Relaxed structures from a DFT study of interstitial Ti in AlSb (F-43m)

They can include metastable forms and reference structures, such as a clean host or a free molecule. Learned potentials proposed many of the starting structures, and made any amorphous part.

A periodic cell (Al64Sb64Ti, charge +2, atomic moments summing to 1.5 μB), relaxed in r2SCAN+rVV10:
129
Lattice="-12.3163 0 12.3163 0 12.3163 12.3163 -12.3163 12.3163 0" pbc="T T T"
Al -0.015 0.016 0.016
Al -3.066 3.07 0.013
Al -6.134 6.138 0.014
Al -9.266 9.261 0.012
Al -3.067 0.018 3.069
Al -6.151 3.081 3.083
Al -0.013 3.07 3.067
Al -3.084 6.147 3.084
Al -9.235 6.16 3.093
Al -12.313 9.243 3.082
Al -6.164 9.232 3.092
Al -9.247 12.318 3.087
Sb -4.624 4.621 4.625
Sb -7.7 7.698 4.628
Sb -10.772 10.773 4.623
Sb -13.853 13.861 4.625
Al -6.132 0.011 6.133
Al -0.016 6.139 6.136
Al -15.381 9.26 6.131
Al -12.309 12.318 6.149
Al -9.231 3.085 6.166
Al -3.082 3.081 6.152
Al -12.3 6.158 6.159
Al -6.16 6.159 6.162
Al -9.231 9.242 6.164
Al -3.092 9.233 6.164
Al -6.16 12.316 6.16
Sb -7.694 4.622 7.702
Sb -10.767 7.698 7.696
Sb -4.626 7.699 7.701
Sb -13.844 10.772 7.697
Sb -7.694 10.786 7.7
Sb -16.937 13.858 7.701
Sb -10.765 13.863 7.695
Sb -13.864 16.943 7.701
Al -12.312 3.08 9.244
Al -6.162 3.081 9.235
Al -9.233 6.159 9.237
Al -3.094 6.159 9.239
Al -12.302 9.232 9.232
Al -6.159 9.242 9.235
Al -15.383 12.319 9.217
Al -9.233 12.317 9.234
Al -3.086 12.32 9.247
Al -12.348 15.365 9.212
Al -9.265 0.01 9.264
Al -15.38 6.137 9.261
Al -18.414 9.302 9.298
Al -0.014 9.26 9.265
Al -9.362 18.416 9.36
Sb -10.771 4.62 10.772
Sb -13.845 7.699 10.773
Sb -7.691 7.699 10.771
Sb -16.893 10.801 10.818
Sb -10.767 10.775 10.77
Sb -4.62 10.777 10.775
Sb -13.862 13.841 10.782
Sb -20.012 13.858 10.774
Sb -7.695 13.863 10.766
Sb -16.938 16.928 10.777
Sb -10.84 16.852 10.84
Sb -13.863 20.01 10.775
Al -9.244 3.08 12.313
Al -12.31 6.148 12.313
Al -6.158 6.159 12.306
Al -15.375 9.211 12.335
Al -9.23 9.232 12.305
Al -3.079 9.247 12.317
Al -18.495 12.318 12.326
Al -12.308 12.304 12.31
Al -6.149 12.319 12.31
Al -15.402 15.389 12.311
Al -9.21 15.366 12.348
Al -12.336 18.49 12.337
Sb -10.77 7.699 13.847
Sb -7.695 10.771 13.848
Sb -16.93 13.839 13.85
Sb -20.013 16.942 13.849
Sb -16.936 20.01 13.85
Sb -13.856 4.628 13.856
Sb -16.939 7.7 13.866
Sb -20.016 10.772 13.866
Sb -13.85 10.776 13.855
Sb -10.78 13.843 13.861
Sb -23.088 13.861 13.859
Sb -4.624 13.861 13.855
Sb -13.854 16.916 13.854
Sb -7.698 16.942 13.864
Sb -10.772 20.009 13.863
Sb -13.856 23.092 13.863
Al -9.26 6.139 15.384
Al -12.333 9.21 15.379
Al -6.13 9.258 15.385
Al -15.399 12.301 15.4
Al -9.215 12.322 15.385
Al -18.5 15.364 15.363
Al -12.309 15.391 15.402
Al -15.369 18.491 15.372
Sb -13.867 7.7 16.94
Sb -16.942 10.775 16.941
Sb -10.816 10.805 16.892
Sb -13.85 13.842 16.929
Sb -20.017 13.863 16.947
Sb -7.7 13.86 16.94
Sb -16.866 16.85 16.866
Sb -23.109 16.934 16.921
Sb -10.772 16.928 16.937
Sb -20 20.003 16.933
Sb -13.847 20.009 16.94
Sb -16.921 23.105 16.923
Al -18.345 18.41 18.349
Al -9.3 9.304 18.418
Al -12.327 12.32 18.494
Al -21.572 15.414 18.457
Al -15.363 15.365 18.5
Sb -13.867 10.773 20.015
Sb -16.947 13.864 20.016
Sb -10.773 13.859 20.011
Sb -13.847 16.942 20.012
Sb -20.012 16.993 20.013
Sb -23.101 20.004 20.026
Ti -20.012 19.986 20.012
Sb -16.928 20.003 20.002
Sb -20.013 23.104 20.015
Al -18.457 15.414 21.572
Sb -13.857 13.861 23.089
Sb -16.92 16.933 23.108
Sb -20.026 20.004 23.099
Sb -23.109 23.106 23.107

A periodic cell (Al64Sb64Ti, atomic moments summing to 1.7 μB), relaxed in r2SCAN+rVV10:
129
Lattice="-12.3163 0 12.3163 0 12.3163 12.3163 -12.3163 12.3163 0" pbc="T T T"
Al -6.15 6.144 0.006
Al -3.074 0.019 3.074
Al -6.157 3.084 3.088
Al -0.01 3.084 3.072
Al -9.239 6.155 3.088
Al -3.081 6.157 3.091
Al -12.315 9.249 3.082
Al -6.168 9.231 3.087
Al -9.245 12.323 3.085
Sb -4.618 4.619 4.629
Sb -7.702 7.691 4.631
Sb -10.777 10.782 4.625
Sb -13.856 13.867 4.621
Al -15.391 9.25 6.141
Al -3.076 3.086 6.164
Al -12.308 6.155 6.156
Al -6.159 6.154 6.168
Al -9.234 9.244 6.163
Al -3.088 9.235 6.168
Al -12.316 12.327 6.157
Al -6.161 12.321 6.165
Sb -7.697 4.605 7.697
Sb -10.765 7.69 7.694
Sb -4.62 7.693 7.71
Sb -13.848 10.772 7.687
Sb -7.692 10.778 7.705
Sb -16.932 13.849 7.691
Sb -10.768 13.86 7.694
Sb -13.855 16.946 7.7
Al -12.308 3.083 9.24
Al -15.388 6.15 9.246
Al -9.226 6.154 9.237
Al -12.308 9.233 9.227
Al -6.149 9.243 9.246
Al -15.39 12.311 9.22
Al -9.231 12.322 9.237
Al -3.08 12.324 9.244
Al -18.476 15.381 9.235
Al -12.334 15.379 9.224
Al -15.398 18.472 9.249
Al -18.43 9.277 9.28
Al -9.287 18.419 9.303
Al -12.314 21.56 9.252
Sb -10.767 4.619 10.777
Sb -13.844 7.693 10.77
Sb -7.684 7.693 10.775
Sb -16.912 10.792 10.803
Sb -10.77 10.772 10.77
Sb -4.612 10.785 10.785
Sb -20.02 13.849 10.779
Sb -13.86 13.84 10.775
Sb -7.689 13.861 10.774
Sb -16.937 16.919 10.777
Sb -10.813 16.893 10.811
Sb -13.857 20.012 10.785
Al -12.322 0.018 12.323
Al -15.39 3.086 12.323
Al -9.232 3.086 12.321
Al -12.306 6.159 12.315
Al -15.393 9.208 12.321
Al -9.225 9.236 12.309
Al -3.075 9.249 12.322
Al -18.494 12.312 12.327
Al -12.315 12.302 12.312
Al -6.153 12.325 12.319
Al -15.399 15.381 12.315
Al -9.223 15.383 12.331
Al -18.466 18.472 12.317
Al -12.328 18.478 12.332
Al -9.254 21.561 12.32
Sb -13.864 10.765 13.848
Sb -13.856 4.631 13.856
Sb -16.942 7.69 13.867
Sb -10.763 7.698 13.851
Sb -20.027 10.77 13.866
Sb -7.685 10.772 13.851
Sb -16.937 13.841 13.855
Sb -10.776 13.842 13.854
Sb -23.091 13.866 13.857
Sb -4.619 13.868 13.857
Sb -20.011 16.944 13.861
Sb -13.858 16.918 13.857
Sb -7.696 16.936 13.866
Sb -16.928 20.014 13.855
Sb -10.78 20.011 13.866
Sb -13.853 23.104 13.859
Al -12.332 9.216 15.381
Al -15.401 12.301 15.397
Al -9.22 12.317 15.386
Al -18.489 15.379 15.383
Al -12.315 15.381 15.396
Al -21.558 18.475 15.404
Al -15.383 18.479 15.386
Al -18.46 21.565 15.398
Sb -13.86 7.696 16.948
Sb -16.944 10.772 16.941
Sb -10.812 10.8 16.899
Sb -13.859 13.843 16.933
Sb -7.689 13.849 16.936
Sb -20.02 13.859 16.943
Sb -23.104 16.937 16.923
Sb -16.904 16.897 16.902
Sb -10.777 16.92 16.934
Sb -20.005 20.016 16.937
Sb -13.848 20.01 16.933
Sb -16.921 23.102 16.922
Al -9.286 9.299 18.425
Al -18.417 18.423 18.428
Al -12.329 12.316 18.49
Al -21.566 15.413 18.464
Al -15.382 15.383 18.488
Al -9.235 15.383 18.475
Al -24.626 18.47 18.47
Al -18.46 24.626 18.46
Sb -13.863 10.77 20.026
Sb -10.777 13.847 20.019
Sb -16.939 13.862 20.022
Sb -20.014 16.936 20.016
Sb -13.846 16.936 20.013
Sb -23.088 20.012 20.021
Ti -20.006 20.022 20.024
Sb -16.91 20.001 20.002
Sb -20.017 23.11 20.003
Al -18.464 15.412 21.568
Al -21.565 24.626 21.566
Sb -13.855 13.867 23.093
Sb -16.923 16.939 23.101
Sb -20.02 19.996 23.115
Sb -23.103 23.101 23.105

A periodic cell (Al64Sb64Ti, charge -1, atomic moments summing to 1.4 μB), relaxed in r2SCAN+rVV10:
129
Lattice="-12.3163 0 12.3163 0 12.3163 12.3163 -12.3163 12.3163 0" pbc="T T T"
Al -3.075 0.017 3.077
Al -6.159 3.094 3.076
Al -3.086 6.166 3.084
Al -12.318 9.245 3.075
Al -6.172 9.233 3.082
Al -9.246 12.322 3.084
Sb -4.623 4.627 4.62
Sb -7.713 7.693 4.62
Sb -10.787 10.783 4.618
Sb -13.856 13.869 4.619
Al -6.142 0.013 6.142
Al -3.079 3.094 6.158
Al -6.169 6.158 6.162
Al -9.248 9.241 6.157
Al -3.085 9.234 6.17
Al -12.317 12.329 6.157
Al -6.165 12.311 6.165
Al -12.316 18.467 6.164
Sb -7.707 4.612 7.697
Sb -10.776 7.684 7.691
Sb -4.63 7.694 7.705
Sb -13.85 10.773 7.685
Sb -7.702 10.767 7.703
Sb -16.931 13.867 7.69
Sb -10.767 13.859 7.694
Sb -13.863 16.94 7.706
Al -12.32 3.092 9.238
Al -6.165 3.076 9.236
Al -9.241 6.152 9.241
Al -3.089 6.158 9.248
Al -12.314 9.232 9.228
Al -15.395 12.314 9.218
Al -9.235 12.318 9.238
Al -3.085 12.321 9.247
Al -12.332 15.379 9.226
Al -12.312 21.561 9.248
Al -9.254 0.008 9.251
Al -6.159 9.239 9.251
Al -18.454 9.297 9.257
Al -9.289 18.427 9.289
Sb -10.782 4.622 10.782
Sb -13.852 7.688 10.764
Sb -7.694 7.684 10.781
Sb -16.915 10.787 10.793
Sb -10.771 10.767 10.773
Sb -4.617 10.779 10.788
Sb -13.859 13.838 10.775
Sb -20.025 13.863 10.782
Sb -7.688 13.858 10.768
Sb -16.939 16.923 10.783
Sb -10.805 16.894 10.803
Sb -13.86 20.013 10.781
Al -12.322 0.017 12.322
Al -15.392 3.089 12.321
Al -9.239 3.093 12.322
Al -12.316 6.166 12.32
Al -15.393 9.212 12.318
Al -9.227 9.234 12.318
Al -18.495 12.311 12.316
Al -12.316 12.299 12.316
Al -6.155 12.328 12.319
Al -15.399 15.38 12.315
Al -9.227 15.378 12.326
Al -18.47 18.469 12.328
Al -12.33 18.471 12.323
Al -15.393 21.56 12.324
Sb -7.697 16.938 13.847
Sb -10.784 20.012 13.849
Sb -13.858 4.631 13.859
Sb -16.949 7.693 13.857
Sb -10.764 7.692 13.858
Sb -20.029 10.773 13.86
Sb -13.858 10.759 13.855
Sb -7.682 10.773 13.854
Sb -16.939 13.836 13.851
Sb -10.774 13.838 13.857
Sb -23.094 13.868 13.858
Sb -4.617 13.868 13.857
Sb -20.016 16.936 13.866
Sb -13.857 16.916 13.855
Sb -16.93 20.013 13.863
Sb -13.856 23.105 13.857
Al -12.321 3.089 15.395
Al -12.322 9.215 15.395
Al -15.401 12.299 15.397
Al -9.218 12.314 15.395
Al -18.487 15.374 15.386
Al -12.316 15.38 15.394
Al -21.558 18.468 15.41
Al -15.386 18.471 15.388
Al -9.244 18.472 15.387
Al -18.465 21.561 15.407
Sb -13.86 7.692 16.949
Sb -16.943 10.766 16.94
Sb -10.795 10.788 16.915
Sb -13.853 13.837 16.933
Sb -20.021 13.853 16.946
Sb -7.689 13.866 16.93
Sb -23.103 16.937 16.937
Sb -16.907 16.891 16.907
Sb -10.777 16.924 16.926
Sb -20.003 19.999 16.929
Sb -13.854 20.012 16.927
Sb -16.925 23.105 16.928
Al -18.42 18.429 18.424
Al -9.259 9.298 18.455
Al -12.321 12.31 18.491
Al -21.558 15.414 18.472
Al -15.386 15.373 18.484
Al -9.242 15.388 18.474
Al -12.317 18.468 18.463
Al -15.401 21.56 18.464
Sb -13.864 10.773 20.027
Sb -16.945 13.854 20.02
Sb -10.786 13.86 20.021
Sb -20.01 16.945 20.013
Sb -13.856 16.933 20.005
Sb -23.101 20.001 20.021
Ti -20.012 20.04 20.013
Sb -16.923 20 20.003
Sb -20.011 23.16 20.011
Al -15.399 18.466 21.55
Al -18.467 15.415 21.56
Sb -13.857 13.867 23.092
Sb -16.925 16.939 23.096
Sb -20.021 20.001 23.101
Sb -23.103 23.104 23.101
Al -18.473 18.468 24.622
Al -21.565 21.562 24.624

A periodic cell (Al64Sb64Ti, charge +1, atomic moments summing to 2 μB), relaxed in r2SCAN+rVV10:
129
Lattice="-12.3163 0 12.3163 0 12.3163 12.3163 -12.3163 12.3163 0" pbc="T T T"
Al -0.012 0.013 0.012
Al -3.072 3.077 0.009
Al -3.069 0.014 3.07
Al -6.154 3.083 3.079
Al -0.006 3.077 3.074
Al -9.239 6.155 3.086
Al -3.078 6.159 3.082
Al -12.314 9.237 3.083
Al -6.164 9.232 3.084
Al -9.241 12.315 3.083
Sb -4.616 4.62 4.617
Sb -7.699 7.691 4.623
Sb -10.774 10.772 4.62
Sb -13.851 13.858 4.622
Al -6.143 0.001 6.142
Al -9.249 15.396 6.147
Al -12.317 18.46 6.149
Al -9.236 3.078 6.161
Al -3.078 3.083 6.153
Al -12.311 6.154 6.158
Al -6.158 6.152 6.16
Al -9.238 9.232 6.159
Al -3.084 9.232 6.164
Al -12.312 12.313 6.154
Al -6.16 12.308 6.161
Sb -7.698 4.613 7.699
Sb -10.774 7.689 7.697
Sb -4.622 7.691 7.7
Sb -13.851 10.769 7.692
Sb -7.697 10.768 7.699
Sb -10.77 13.85 7.696
Sb -16.937 13.859 7.692
Sb -13.859 16.937 7.701
Al -12.317 3.082 9.243
Al -6.161 3.076 9.236
Al -9.236 6.152 9.238
Al -3.085 6.155 9.24
Al -12.312 9.232 9.232
Al -6.155 9.234 9.24
Al -15.383 12.325 9.218
Al -9.234 12.308 9.236
Al -3.079 12.315 9.242
Al -12.329 15.376 9.224
Al -18.416 9.298 9.296
Al -6.142 15.393 9.254
Al -9.3 18.413 9.3
Al -12.318 21.567 9.257
Sb -10.778 4.619 10.779
Sb -13.853 7.693 10.768
Sb -7.694 7.691 10.774
Sb -16.899 10.815 10.814
Sb -10.774 10.768 10.773
Sb -4.615 10.773 10.778
Sb -13.854 13.844 10.779
Sb -7.695 13.849 10.772
Sb -20.021 13.857 10.774
Sb -16.935 16.925 10.777
Sb -10.816 16.892 10.817
Sb -13.859 20.01 10.776
Al -9.242 3.081 12.317
Al -12.314 6.158 12.316
Al -6.155 6.154 12.311
Al -15.387 9.215 12.325
Al -9.232 9.232 12.311
Al -3.076 9.24 12.317
Al -18.495 12.325 12.329
Al -12.315 12.301 12.314
Al -6.152 12.314 12.314
Al -15.399 15.385 12.314
Al -9.222 15.377 12.33
Al -12.332 18.482 12.332
Al -6.149 18.461 12.318
Al -9.257 21.566 12.32
Sb -13.854 4.624 13.857
Sb -16.943 7.693 13.86
Sb -10.768 7.696 13.854
Sb -20.02 10.769 13.861
Sb -13.859 10.765 13.855
Sb -7.692 10.768 13.851
Sb -16.933 13.844 13.857
Sb -10.78 13.845 13.853
Sb -23.091 13.859 13.86
Sb -4.622 13.859 13.854
Sb -20.012 16.936 13.853
Sb -13.857 16.918 13.856
Sb -7.7 16.937 13.86
Sb -16.935 20.012 13.851
Sb -10.776 20.009 13.861
Sb -13.853 23.089 13.861
Al -12.326 9.219 15.385
Al -15.399 12.302 15.397
Al -9.217 12.326 15.382
Al -18.489 15.376 15.383
Al -12.315 15.386 15.398
Al -21.563 18.46 15.396
Al -15.381 18.482 15.38
Al -18.455 21.567 15.393
Sb -13.856 7.697 16.944
Sb -16.938 10.767 16.938
Sb -10.813 10.816 16.897
Sb -13.859 13.845 16.931
Sb -20.016 13.85 16.943
Sb -7.694 13.86 16.937
Sb -23.099 16.929 16.929
Sb -16.895 16.892 16.896
Sb -10.778 16.925 16.935
Sb -20.009 20.015 16.927
Sb -13.852 20.008 16.936
Sb -16.923 23.104 16.924
Al -9.298 9.297 18.414
Al -18.412 18.412 18.413
Al -12.33 12.326 18.493
Al -15.381 15.378 18.49
Al -15.392 21.567 18.455
Sb -13.859 10.768 20.02
Sb -16.94 13.849 20.016
Sb -10.777 13.86 20.018
Sb -20.012 16.928 20.018
Sb -13.853 16.938 20.016
Sb -23.102 20.015 20.019
Ti -20.014 20.021 20.015
Sb -16.927 20.017 20.008
Sb -20.015 23.103 20.012
Al -9.255 12.316 21.568
Al -15.398 18.462 21.564
Sb -13.86 13.86 23.093
Sb -16.928 16.93 23.103
Sb -20.02 20.015 23.102
Sb -23.105 23.104 23.107

A periodic cell (Al27Sb27Ti, charge +3, net moment 1 μB), relaxed in HSE06:
55
Lattice="9.2372 0 -9.2372 0 9.2372 -9.2372 9.2372 9.2372 0" pbc="T T T"
Sb 10.765 10.762 -16.947
Sb 13.863 13.844 -16.898
Sb 16.938 16.94 -16.935
Al 9.236 12.282 -15.425
Sb 13.856 10.805 -13.856
Sb 10.809 13.845 -13.851
Ti 13.836 13.793 -13.876
Sb 16.921 13.846 -13.861
Sb 13.854 16.947 -13.858
Sb 10.789 7.69 -13.847
Sb 7.69 10.798 -13.849
Al 9.222 9.228 -12.371
Al 6.224 6.254 -12.258
Al 12.208 12.221 -12.189
Sb 10.791 4.622 -10.787
Sb 13.853 7.689 -10.784
Sb 4.623 10.797 -10.786
Sb 16.944 10.765 -10.768
Sb 13.85 13.844 -10.801
Sb 7.688 13.857 -10.787
Sb 10.776 16.94 -10.776
Sb 7.748 7.738 -10.724
Sb 10.703 10.697 -10.71
Al 6.101 9.229 -9.252
Al 6.189 3.045 -9.229
Al 9.229 6.093 -9.245
Al 3.054 6.188 -9.231
Al 12.373 9.234 -9.229
Al 3.051 12.284 -9.238
Al 9.238 12.376 -9.237
Al 9.235 18.459 -9.24
Sb 10.707 7.746 -7.771
Sb 7.763 10.699 -7.772
Sb 7.688 4.621 -7.685
Sb 4.623 7.691 -7.687
Sb 13.853 10.792 -7.687
Sb 10.789 13.857 -7.688
Al 6.293 12.223 -6.257
Al 6.192 0.018 -6.186
Al 0.012 6.189 -6.185
Al 12.24 6.295 -6.231
Al 3.048 9.23 -6.187
Al 3.092 3.093 -6.148
Al 6.15 6.149 -6.15
Al 9.247 9.234 -6.106
Sb 4.62 4.625 -4.619
Sb 7.69 7.689 -4.626
Sb 10.787 10.793 -4.625
Al 6.147 3.095 -3.089
Al 3.091 6.149 -3.086
Al 9.232 6.187 -3.053
Al 6.189 9.227 -3.051
Al 3.048 0.019 -3.048
Al 0.011 3.043 -3.047
Al 6.186 6.186 -0.002

A periodic cell (Al27Sb27Ti, charge +2, net moment 2 μB), relaxed in HSE06:
55
Lattice="9.2372 0 -9.2372 0 9.2372 -9.2372 9.2372 9.2372 0" pbc="T T T"
Sb 10.768 10.78 -16.943
Sb 13.874 13.845 -16.935
Sb 16.942 16.947 -16.94
Al 12.297 9.25 -15.413
Sb 10.788 7.697 -13.858
Sb 7.692 10.786 -13.85
Sb 13.858 10.829 -13.858
Ti 13.858 13.827 -13.858
Sb 16.939 13.846 -13.872
Sb 13.855 16.942 -13.856
Sb 10.769 13.848 -13.841
Al 9.226 9.221 -12.359
Al 6.22 6.223 -12.253
Al 15.414 9.248 -12.299
Al 12.194 12.255 -12.197
Sb 10.786 4.626 -10.786
Sb 13.86 7.696 -10.788
Sb 4.623 10.787 -10.783
Sb 16.942 10.781 -10.77
Sb 7.697 13.846 -10.777
Sb 13.839 13.847 -10.772
Sb 10.769 16.947 -10.771
Sb 7.737 7.724 -10.737
Sb 10.726 10.694 -10.725
Al 6.114 9.221 -9.25
Al 9.236 0.004 -9.238
Al 6.179 3.059 -9.227
Al 9.237 6.113 -9.238
Al 3.048 6.183 -9.226
Al 12.361 9.22 -9.226
Al 9.241 12.33 -9.239
Sb 7.756 10.691 -7.757
Sb 7.688 4.626 -7.689
Sb 4.615 7.698 -7.687
Sb 10.741 7.72 -7.739
Sb 13.851 10.785 -7.692
Sb 10.778 13.846 -7.696
Al 6.289 12.246 -6.281
Al 6.182 0.012 -6.181
Al 3.086 3.087 -6.152
Al 9.225 3.059 -6.181
Al 0.011 6.181 -6.188
Al 6.15 6.157 -6.151
Al 12.251 6.223 -6.216
Al 9.252 9.218 -6.118
Sb 4.619 4.623 -4.619
Sb 7.686 7.698 -4.618
Sb 10.782 10.785 -4.626
Al 3.055 0.012 -3.056
Al 0.011 3.058 -3.058
Al 6.153 3.088 -3.084
Al 3.087 6.157 -3.086
Al 9.224 6.183 -3.049
Al 3.057 3.06 -0.009
Al 6.189 6.181 -0.009

A periodic cell (Al27Sb27Ti, charge +1, net moment 3 μB), relaxed in HSE06:
55
Lattice="9.2372 0 -9.2372 0 9.2372 -9.2372 9.2372 9.2372 0" pbc="T T T"
Sb 10.776 10.777 -16.937
Sb 13.863 13.858 -16.944
Sb 16.942 16.945 -16.94
Al 9.238 12.303 -15.405
Sb 10.779 7.691 -13.86
Sb 7.695 10.782 -13.855
Sb 13.858 10.769 -13.855
Ti 13.859 13.871 -13.853
Sb 16.942 13.856 -13.861
Sb 13.855 16.95 -13.857
Sb 10.772 13.858 -13.85
Al 6.21 6.214 -12.263
Al 9.235 9.23 -12.345
Al 12.257 12.253 -12.255
Al 9.239 15.407 -12.297
Sb 10.782 4.617 -10.784
Sb 13.86 7.691 -10.781
Sb 4.62 10.781 -10.781
Sb 16.938 10.777 -10.774
Sb 7.698 13.853 -10.779
Sb 13.851 13.856 -10.768
Sb 10.772 16.946 -10.77
Sb 7.729 7.723 -10.745
Sb 10.746 10.736 -10.748
Al 9.238 0.005 -9.237
Al 9.237 6.123 -9.238
Al 6.129 9.229 -9.24
Al 12.344 9.23 -9.237
Al 9.237 12.329 -9.238
Al 15.406 12.301 -9.234
Al 6.18 15.407 -9.238
Al 12.297 15.405 -9.237
Sb 7.693 4.617 -7.692
Sb 4.615 7.691 -7.695
Sb 10.744 7.723 -7.732
Sb 7.726 10.736 -7.729
Sb 13.853 10.78 -7.694
Sb 10.777 13.852 -7.696
Al 6.172 0.003 -6.172
Al 3.082 3.081 -6.156
Al 6.155 6.154 -6.155
Al 12.263 6.216 -6.213
Al 3.065 9.233 -6.172
Al 6.219 12.254 -6.219
Al 9.237 15.405 -6.177
Al 9.239 9.23 -6.133
Sb 4.619 4.619 -4.619
Sb 7.696 7.691 -4.616
Sb 10.78 10.78 -4.622
Al 3.064 0.003 -3.067
Al 6.157 3.081 -3.081
Al 3.083 6.154 -3.083
Al 6.175 9.232 -3.064
Al 9.239 12.301 -3.071
Al 3.069 3.065 -0.002

A periodic cell (Al27Sb27Ti, net moment 2 μB), relaxed in HSE06:
55
Lattice="9.2372 0 -9.2372 0 9.2372 -9.2372 9.2372 9.2372 0" pbc="T T T"
Al 12.324 12.32 -18.467
Sb 10.778 10.797 -16.933
Sb 13.883 13.865 -16.932
Sb 16.952 16.964 -16.944
Al 6.169 9.23 -15.397
Al 12.309 9.251 -15.403
Al 9.245 12.321 -15.387
Sb 10.784 7.69 -13.876
Sb 7.696 10.786 -13.856
Sb 13.853 10.804 -13.861
Sb 16.985 13.882 -13.893
Sb 13.841 16.959 -13.867
Sb 10.783 13.867 -13.833
Ti 13.868 13.883 -13.84
Al 9.222 9.204 -12.353
Al 6.169 6.147 -12.3
Al 3.074 9.232 -12.305
Al 15.402 9.255 -12.312
Al 6.163 12.32 -12.31
Al 9.247 15.399 -12.283
Al 12.267 12.281 -12.225
Sb 10.79 4.616 -10.786
Sb 7.69 7.681 -10.786
Sb 13.874 7.689 -10.78
Sb 10.749 10.713 -10.764
Sb 4.616 10.785 -10.779
Sb 16.929 10.809 -10.783
Sb 7.712 13.85 -10.768
Sb 10.763 16.966 -10.761
Sb 13.815 13.885 -10.722
Al 9.226 6.127 -9.25
Al 6.124 9.205 -9.254
Al 9.23 0.037 -9.242
Al 12.344 9.216 -9.234
Al 9.239 12.295 -9.239
Al 15.384 12.32 -9.232
Al 6.198 15.398 -9.229
Al 12.266 15.4 -9.226
Sb 7.69 4.618 -7.684
Sb 4.598 7.691 -7.693
Sb 10.753 7.697 -7.723
Sb 7.715 10.714 -7.729
Sb 13.86 10.768 -7.691
Sb 10.766 13.84 -7.706
Al 6.149 6.161 -6.151
Al 12.279 6.182 -6.2
Al 6.252 12.278 -6.209
Al 12.313 12.31 -6.166
Al 9.245 15.397 -6.202
Al 9.243 9.217 -6.134
Sb 4.617 4.605 -4.622
Sb 7.696 7.691 -4.604
Sb 10.786 10.77 -4.62
Al 3.088 6.16 -3.088
Al 9.243 12.317 -3.093

A periodic cell (Al27Sb27Ti, charge -1, net moment 1 μB), relaxed in HSE06:
55
Lattice="9.2372 0 -9.2372 0 9.2372 -9.2372 9.2372 9.2372 0" pbc="T T T"
Al 12.337 12.33 -18.455
Sb 10.783 10.802 -16.924
Sb 13.908 13.868 -16.944
Sb 16.948 16.962 -16.94
Al 12.324 9.262 -15.383
Al 9.249 12.328 -15.375
Al 12.329 15.412 -15.369
Sb 10.781 7.688 -13.875
Sb 7.7 10.785 -13.864
Sb 13.861 10.836 -13.855
Ti 13.855 13.883 -13.854
Sb 16.961 13.866 -13.891
Sb 13.856 17.024 -13.852
Sb 10.748 13.879 -13.814
Al 9.214 9.199 -12.346
Al 15.393 9.261 -12.325
Al 6.167 12.31 -12.304
Al 12.234 12.291 -12.251
Al 9.243 15.395 -12.28
Al 15.373 15.399 -12.348
Sb 10.788 4.609 -10.784
Sb 7.678 7.661 -10.797
Sb 13.884 7.688 -10.778
Sb 10.757 10.705 -10.764
Sb 4.605 10.781 -10.775
Sb 16.932 10.799 -10.781
Sb 7.712 13.848 -10.761
Sb 13.813 13.87 -10.757
Sb 10.765 16.967 -10.763
Al 6.126 9.199 -9.262
Al 15.377 12.328 -9.254
Al 9.238 0.029 -9.231
Al 9.234 6.133 -9.242
Al 12.346 9.202 -9.223
Al 9.24 12.285 -9.24
Al 6.195 15.389 -9.223
Al 12.28 15.388 -9.245
Sb 7.688 4.609 -7.691
Sb 4.594 7.69 -7.696
Sb 10.791 7.663 -7.693
Sb 7.717 10.702 -7.725
Sb 13.865 10.782 -7.705
Sb 10.764 13.844 -7.71
Al 6.165 0.005 -6.164
Al 6.155 6.163 -6.156
Al 6.244 12.28 -6.226
Al 12.313 12.312 -6.166
Al 9.233 15.386 -6.188
Al 9.256 9.196 -6.139
Sb 4.626 4.606 -4.619
Sb 7.697 7.69 -4.598
Sb 10.767 10.784 -4.622
Al 3.089 6.16 -3.083
Al 12.299 9.245 -3.079
Al 9.228 12.323 -3.099

A periodic cell (Al27Sb27Ti, charge +4), relaxed in HSE06:
55
Lattice="9.2372 0 -9.2372 0 9.2372 -9.2372 9.2372 9.2372 0" pbc="T T T"
Sb 13.86 13.82 -16.96
Sb 10.815 10.756 -16.937
Sb 16.921 16.851 -16.945
Sb 10.783 7.667 -13.85
Sb 13.864 10.752 -13.891
Sb 10.754 13.815 -13.884
Sb 16.933 13.826 -13.885
Sb 13.853 16.922 -13.879
Sb 7.7 10.756 -13.802
Al 6.281 6.163 -12.318
Al 9.264 9.191 -12.327
Al 12.307 12.18 -12.328
Ti 12.303 15.386 -12.329
Sb 16.91 10.76 -10.851
Sb 10.772 4.606 -10.793
Sb 13.834 7.667 -10.803
Sb 4.639 10.783 -10.753
Sb 10.751 10.752 -10.764
Sb 7.679 13.822 -10.77
Sb 13.854 13.82 -10.78
Sb 10.75 16.923 -10.783
Sb 7.708 7.719 -10.748
Al 9.255 6.133 -9.271
Al 12.318 9.193 -9.279
Al 6.169 9.249 -9.225
Al 9.23 12.305 -9.244
Al 9.113 0.095 -9.144
Al 6.247 2.974 -9.147
Al 3.074 6.162 -9.115
Sb 7.688 4.661 -7.708
Sb 4.642 7.72 -7.689
Sb 10.736 7.719 -7.728
Sb 7.691 10.796 -7.707
Sb 13.789 10.76 -7.715
Sb 10.752 13.826 -7.694
Al 6.257 0.099 -6.271
Al 9.122 2.969 -6.268
Al 12.302 6.157 -6.305
Al 9.212 9.248 -6.19
Al 6.149 12.304 -6.172
Al 3.082 3.092 -6.146
Al 0.019 6.149 -6.138
Al 6.123 6.136 -6.144
Al 3.059 9.193 -6.139
Sb 7.672 7.719 -4.666
Sb 10.736 10.787 -4.661
Sb 4.608 4.609 -4.62
Al 3.07 0.139 -3.09
Al 0.007 3.09 -3.082
Al 6.129 3.086 -3.095
Al 3.071 6.126 -3.088
Al 9.097 6.154 -3.102
Al 6.115 9.192 -3.089
Al 3.054 3.083 -0.029
Al 6.119 6.144 -0.042
